Relaxed structures from a DFT study of Ge on Al's site in AlN (P63mc)

They can include metastable forms, forms that only their symmetry keeps from distorting, and reference structures, such as a clean host or a free molecule. Many lattices were held, and may come from another functional.

A supercell with the defect (35 Al, 1 Ge and 36 N atoms, charge +1), relaxed in r2SCAN:
72
Lattice="9.3154 0 0 4.6577 8.0673 0 0 0 9.952" pbc="T T T"
Al 3.127 1.806 0.016
Al 6.188 1.806 0.016
Ge 9.315 1.793 0.015
Al 4.658 4.482 0.009
Al 7.74 4.494 0.016
Al 10.891 4.494 0.016
Al 6.21 7.145 0.016
Al 12.421 7.145 0.016
Al 9.316 7.171 0.013
N 3.101 1.791 1.905
N 6.21 1.791 1.905
N 9.313 1.791 1.905
N 4.655 4.48 1.905
N 7.761 4.478 1.905
N 10.865 4.478 1.905
N 6.207 7.17 1.905
N 9.313 7.169 1.907
N 12.419 7.17 1.905
Al 1.577 0.882 2.514
Al 4.657 0.894 2.501
Al 7.738 0.882 2.514
Al 3.108 3.587 2.503
Al 6.207 3.587 2.503
Al 9.315 3.614 2.514
Al 4.658 6.271 2.503
Al 7.765 6.276 2.501
Al 10.866 6.276 2.501
N 1.552 0.9 4.398
N 4.66 0.899 4.395
N 7.768 0.9 4.398
N 3.108 3.588 4.397
N 6.213 3.588 4.397
N 9.318 3.584 4.398
N 4.66 6.277 4.397
N 7.765 6.276 4.395
N 10.871 6.276 4.395
Al 3.109 1.796 4.984
Al 6.206 1.796 4.984
Al 9.316 1.793 4.987
Al 4.658 4.482 4.985
Al 7.758 4.484 4.984
Al 10.873 4.484 4.984
Al 6.21 7.166 4.984
Al 9.316 7.171 4.983
Al 12.421 7.166 4.984
N 3.103 1.79 6.885
N 6.208 1.79 6.885
N 9.313 1.791 6.887
N 4.655 4.48 6.885
N 7.761 4.48 6.885
N 10.865 4.48 6.885
N 6.208 7.169 6.885
N 9.313 7.169 6.882
N 12.418 7.169 6.885
Al 1.555 0.894 7.436
Al 7.76 0.894 7.436
Al 9.315 3.589 7.435
Al 4.657 0.893 7.464
Al 3.107 3.587 7.467
Al 6.208 3.587 7.467
Al 4.658 6.272 7.467
Al 7.765 6.276 7.464
Al 10.865 6.276 7.464
N 1.548 0.903 9.368
N 4.66 0.896 9.368
N 7.772 0.903 9.368
N 3.106 3.587 9.37
N 6.214 3.587 9.37
N 9.318 3.579 9.368
N 4.66 6.278 9.37
N 7.768 6.278 9.368
N 10.868 6.278 9.368

A supercell with the defect (95 Al, 1 Ge and 96 N atoms, charge +1), relaxed in r2SCAN:
192
Lattice="12.4205 0 0 6.2102 10.7565 0 0 0 14.928" pbc="T T T"
Al 3.13 1.806 0.015
Al 6.21 1.793 0.006
Al 9.29 1.806 0.015
Ge 12.421 1.793 0.012
Al 4.662 4.485 0.007
Al 7.758 4.485 0.007
Al 10.843 4.497 0.015
Al 13.997 4.497 0.015
Al 6.21 7.165 0.007
Al 9.315 7.171 0.006
Al 12.421 7.175 0.009
Al 15.526 7.171 0.006
Al 7.764 9.831 0.015
Al 17.078 9.831 0.015
Al 10.871 9.858 0.009
Al 13.97 9.859 0.009
N 3.102 1.792 1.904
N 6.21 1.792 1.903
N 9.318 1.792 1.904
N 12.42 1.792 1.903
N 4.656 4.481 1.904
N 7.763 4.481 1.904
N 10.869 4.479 1.904
N 13.971 4.479 1.904
N 6.21 7.172 1.904
N 9.315 7.171 1.903
N 12.42 7.17 1.906
N 15.525 7.171 1.903
N 7.761 9.862 1.904
N 10.867 9.86 1.906
N 13.973 9.86 1.906
N 17.079 9.862 1.904
Al 1.578 0.882 2.516
Al 4.663 0.894 2.5
Al 7.758 0.895 2.5
Al 10.843 0.882 2.516
Al 3.109 3.588 2.504
Al 6.21 3.586 2.498
Al 9.311 3.588 2.504
Al 12.42 3.614 2.516
Al 4.658 6.274 2.498
Al 7.762 6.274 2.498
Al 10.867 6.28 2.5
Al 13.974 6.28 2.5
Al 6.21 8.959 2.504
Al 9.32 8.96 2.5
Al 12.421 8.964 2.499
Al 15.522 8.96 2.5
N 1.549 0.899 4.397
N 4.657 0.898 4.395
N 7.765 0.898 4.395
N 10.873 0.899 4.397
N 3.105 3.585 4.396
N 6.211 3.586 4.394
N 9.317 3.585 4.397
N 12.421 3.581 4.397
N 4.658 6.275 4.394
N 7.763 6.275 4.394
N 10.869 6.273 4.395
N 13.973 6.273 4.395
N 6.211 8.965 4.397
N 9.314 8.965 4.395
N 12.421 8.964 4.395
N 15.528 8.965 4.395
Al 3.108 1.794 4.992
Al 6.21 1.794 4.987
Al 9.313 1.795 4.992
Al 12.42 1.793 5.004
Al 4.659 4.483 4.987
Al 7.761 4.483 4.987
Al 10.865 4.483 4.992
Al 13.976 4.483 4.992
Al 6.21 7.169 4.987
Al 9.315 7.17 4.987
Al 12.42 7.171 4.987
Al 15.526 7.171 4.987
Al 7.763 9.857 4.992
Al 10.868 9.86 4.987
Al 13.973 9.86 4.987
Al 17.078 9.857 4.992
N 3.104 1.792 6.887
N 6.21 1.792 6.884
N 9.316 1.792 6.887
N 12.42 1.792 6.895
N 4.657 4.481 6.884
N 7.762 4.481 6.884
N 10.868 4.481 6.887
N 13.972 4.481 6.887
N 6.21 7.171 6.884
N 9.315 7.171 6.884
N 12.42 7.17 6.884
N 15.525 7.171 6.884
N 7.762 9.861 6.887
N 10.867 9.86 6.884
N 13.973 9.86 6.884
N 17.078 9.861 6.887
Al 1.555 0.895 7.478
Al 4.659 0.896 7.473
Al 7.761 0.896 7.473
Al 10.866 0.895 7.478
Al 3.106 3.586 7.474
Al 6.21 3.586 7.473
Al 9.314 3.586 7.474
Al 12.42 3.588 7.478
Al 4.658 6.275 7.473
Al 7.763 6.275 7.473
Al 10.868 6.276 7.473
Al 13.973 6.276 7.473
Al 6.21 8.962 7.474
Al 9.317 8.963 7.473
Al 12.421 8.964 7.472
Al 15.524 8.963 7.473
N 1.554 0.896 9.379
N 4.659 0.897 9.373
N 7.763 0.897 9.373
N 10.867 0.896 9.379
N 3.106 3.586 9.374
N 6.211 3.586 9.372
N 9.315 3.586 9.374
N 12.421 3.587 9.379
N 4.658 6.275 9.372
N 7.763 6.275 9.372
N 10.868 6.276 9.373
N 13.974 6.276 9.373
N 6.211 8.963 9.374
N 9.316 8.964 9.373
N 12.421 8.964 9.371
N 15.526 8.964 9.373
Al 12.421 1.793 9.949
Al 3.11 1.794 9.956
Al 6.21 1.793 9.958
Al 9.311 1.794 9.956
Al 4.659 4.483 9.958
Al 7.761 4.483 9.958
Al 10.864 4.485 9.956
Al 13.976 4.485 9.956
Al 6.21 7.169 9.958
Al 9.315 7.171 9.958
Al 12.42 7.172 9.957
Al 15.526 7.171 9.958
Al 7.764 9.855 9.956
Al 10.869 9.859 9.957
Al 13.972 9.859 9.957
Al 17.077 9.856 9.956
N 3.105 1.792 11.861
N 6.21 1.793 11.859
N 9.314 1.793 11.861
N 12.42 1.792 11.859
N 4.657 4.482 11.859
N 7.762 4.482 11.859
N 10.867 4.482 11.861
N 13.973 4.482 11.861
N 6.21 7.17 11.859
N 9.315 7.17 11.859
N 12.42 7.171 11.858
N 15.525 7.171 11.859
N 7.763 9.859 11.861
N 10.868 9.86 11.858
N 13.972 9.86 11.858
N 17.078 9.859 11.861
Al 1.556 0.894 12.407
Al 4.661 0.894 12.441
Al 7.76 0.894 12.441
Al 10.865 0.894 12.407
Al 3.109 3.588 12.442
Al 6.21 3.586 12.444
Al 9.312 3.588 12.442
Al 12.42 3.59 12.407
Al 4.658 6.274 12.444
Al 7.763 6.274 12.444
Al 10.868 6.279 12.441
Al 13.973 6.279 12.441
Al 6.21 8.959 12.442
Al 9.319 8.962 12.441
Al 12.421 8.964 12.444
Al 15.522 8.962 12.441
N 1.545 0.901 14.342
N 4.654 0.895 14.344
N 7.768 0.895 14.344
N 10.876 0.901 14.342
N 3.104 3.585 14.345
N 6.211 3.584 14.345
N 9.317 3.585 14.345
N 12.421 3.577 14.342
N 4.657 6.276 14.345
N 7.765 6.276 14.345
N 10.873 6.273 14.343
N 13.97 6.272 14.344
N 6.211 8.965 14.345
N 9.316 8.969 14.343
N 12.421 8.964 14.345
N 15.527 8.969 14.343

A supercell with the defect (35 Al, 1 Ge and 36 N atoms, charge +1), relaxed in HSE06 with r2SCAN's correction to the forces for the k-mesh:
72
Lattice="9.3133 0 0 4.6567 8.0656 0 0 0 9.9491" pbc="T T T"
Al 3.126 1.806 0.016
Al 6.187 1.806 0.016
Ge 9.313 1.793 0.014
Al 4.657 4.481 0.008
Al 7.739 4.493 0.016
Al 10.888 4.493 0.016
Al 6.208 7.144 0.016
Al 12.419 7.144 0.016
Al 9.313 7.17 0.013
N 3.1 1.79 1.904
N 6.208 1.79 1.904
N 9.311 1.79 1.898
N 4.654 4.479 1.904
N 7.759 4.477 1.904
N 10.862 4.477 1.904
N 6.205 7.169 1.904
N 9.311 7.167 1.907
N 12.416 7.169 1.904
Al 1.576 0.882 2.512
Al 4.656 0.894 2.5
Al 7.737 0.882 2.512
Al 3.107 3.586 2.502
Al 6.206 3.586 2.502
Al 9.313 3.612 2.512
Al 4.657 6.269 2.502
Al 7.763 6.274 2.5
Al 10.863 6.274 2.5
N 1.552 0.9 4.396
N 4.659 0.899 4.394
N 7.767 0.9 4.396
N 3.107 3.587 4.395
N 6.211 3.587 4.395
N 9.316 3.583 4.396
N 4.659 6.275 4.396
N 7.763 6.275 4.394
N 10.869 6.275 4.394
Al 3.108 1.795 4.983
Al 6.205 1.795 4.983
Al 9.314 1.793 4.985
Al 4.657 4.481 4.984
Al 7.757 4.483 4.983
Al 10.87 4.483 4.983
Al 6.208 7.165 4.983
Al 9.314 7.17 4.982
Al 12.419 7.165 4.983
N 3.102 1.79 6.884
N 6.207 1.79 6.884
N 9.311 1.79 6.885
N 4.654 4.479 6.883
N 7.759 4.478 6.884
N 10.862 4.479 6.884
N 6.207 7.168 6.884
N 9.311 7.167 6.88
N 12.415 7.168 6.884
Al 1.555 0.894 7.434
Al 7.758 0.894 7.434
Al 9.313 3.588 7.434
Al 4.656 0.893 7.462
Al 3.106 3.586 7.465
Al 6.207 3.586 7.465
Al 4.656 6.271 7.465
Al 7.763 6.274 7.462
Al 10.863 6.274 7.462
N 1.543 0.905 9.367
N 4.659 0.896 9.365
N 7.775 0.905 9.367
N 3.106 3.586 9.367
N 6.213 3.586 9.367
N 9.316 3.574 9.367
N 4.659 6.277 9.367
N 7.766 6.277 9.365
N 10.866 6.277 9.365

A supercell with the defect (35 Al, 1 Ge and 36 N atoms, charge +1), relaxed in PBEsol with r2SCAN's correction to the forces for the k-mesh:
72
Lattice="9.3391 0 0 4.6695 8.0879 0 0 0 9.9644" pbc="T T T"
Al 3.136 1.811 0.015
Al 6.204 1.811 0.015
Ge 9.339 1.798 0.014
Al 4.67 4.494 0.007
Al 7.76 4.506 0.015
Al 10.919 4.506 0.015
Al 6.226 7.163 0.015
Al 9.339 7.19 0.012
Al 12.453 7.163 0.015
N 3.108 1.795 1.908
N 6.225 1.795 1.908
N 9.336 1.795 1.911
N 4.667 4.491 1.908
N 7.78 4.489 1.908
N 10.892 4.489 1.908
N 6.222 7.188 1.908
N 9.336 7.187 1.91
N 12.451 7.188 1.908
Al 1.581 0.884 2.517
Al 4.669 0.896 2.503
Al 7.758 0.884 2.517
Al 3.116 3.596 2.505
Al 6.223 3.596 2.505
Al 9.339 3.623 2.517
Al 4.669 6.287 2.505
Al 7.784 6.291 2.503
Al 10.893 6.291 2.503
N 1.556 0.903 4.406
N 4.672 0.902 4.402
N 7.788 0.903 4.406
N 3.116 3.597 4.403
N 6.229 3.597 4.403
N 9.342 3.594 4.406
N 4.672 6.293 4.403
N 7.785 6.293 4.402
N 10.899 6.293 4.402
Al 3.117 1.801 4.99
Al 6.222 1.801 4.99
Al 9.339 1.798 4.994
Al 4.67 4.494 4.991
Al 7.778 4.496 4.99
Al 10.901 4.496 4.99
Al 6.226 7.184 4.99
Al 9.339 7.19 4.988
Al 12.453 7.184 4.99
N 3.11 1.795 6.895
N 6.223 1.795 6.895
N 9.336 1.795 6.898
N 4.667 4.491 6.894
N 7.78 4.491 6.895
N 10.893 4.491 6.895
N 6.223 7.186 6.895
N 9.336 7.187 6.891
N 12.449 7.186 6.895
Al 1.559 0.896 7.444
Al 7.779 0.896 7.444
Al 9.339 3.598 7.444
Al 4.669 0.895 7.472
Al 3.115 3.596 7.475
Al 6.223 3.596 7.475
Al 4.669 6.288 7.475
Al 7.785 6.292 7.472
Al 10.893 6.292 7.472
N 1.554 0.904 9.379
N 4.672 0.898 9.379
N 7.79 0.904 9.379
N 3.115 3.596 9.382
N 6.23 3.596 9.382
N 9.342 3.592 9.379
N 4.672 6.294 9.382
N 7.788 6.295 9.379
N 10.896 6.295 9.379
